Crystal record: Sn5STe4 (R-3m)

Sn5STe4 was modelled from Pb5STe4 (R-3m) by replacing Pb by Sn.

How was it computed?
Structure relaxed by r2SCAN in our DFT code. Relaxed separately: PBEsol (our DFT code) and the machine-learned potential MACE-MPA-0.

Computing times, on virtual CPUs of a shared AMD EPYC server
Method | k-points | One run
r2SCAN (our DFT code) | 6×6×6 | 73 s on 1 CPU
r2SCAN (VASP) | 6×6×6 | not given
PBEsol (our DFT code) | 6×6×6 | 58 s on 1 CPU
r2SCAN+rVV10 (our DFT code) | 6×6×6 | 46 s on 1 CPU
M08-HX (VASP) | 3×3×3 | not given
MACE-MPA-0 | n/a | under 1 s on 1 CPU
One run is the wall time to compute the 10-atom cell from scratch, at fixed geometry with those k-points, plus any analysis of its bands, orbitals and charges, which differs between methods.

The formation energy's elemental references include the S8 molecule.

Where are the atoms?
data_Sn5STe4
_symmetry_space_group_name_H-M 'R-3m'
_symmetry_Int_Tables_number 166
_cell_length_a 4.429
_cell_length_b 4.429
_cell_length_c 53.997
_cell_angle_alpha 90
_cell_angle_beta 90
_cell_angle_gamma 120
loop_
_atom_site_label
_atom_site_fract_x
_atom_site_fract_y
_atom_site_fract_z
S1 0 0 0.5
Te1 0 0 0.1041
Te2 0 0 0.2987
Sn1 0 0 0
Sn2 0 0 0.1944
Sn3 0 0 0.4028

What does the calculation predict?
Formation energy (eV/atom): r2SCAN gives −0.279, PBEsol gives −0.320, MACE-MPA-0 gives −0.322
Volume per atom (Å³): r2SCAN gives 30.58, PBEsol gives 29.38, MACE-MPA-0 gives 31.06
Bulk modulus (GPa): PBEsol gives 49, MACE-MPA-0 gives 40
Shear modulus (GPa): PBEsol gives 29, MACE-MPA-0 gives 20
Debye temperature from elasticity (K): PBEsol gives 228, MACE-MPA-0 gives 193
Highest TO phonon at Γ (cm⁻¹): r2SCAN gives 182, PBEsol gives 185, MACE-MPA-0 gives 178

It has no band gap in r2SCAN.

What is known of its stability?
The polar vibrations of monochalcogenides of Ge, Sn or Pb are sensitive to the pseudopotential, the basis and, with a narrow gap or none, the k-mesh. Under one functional, two programs can differ on them by tens of cm⁻¹, and even on whether the cell is stable, so a difference between methods needn't come from the functional. At 0 K, r2SCAN finds it unstable, with imaginary vibration at the zone centre (down to 68i cm⁻¹), though PBEsol finds no imaginary vibration at the zone centre.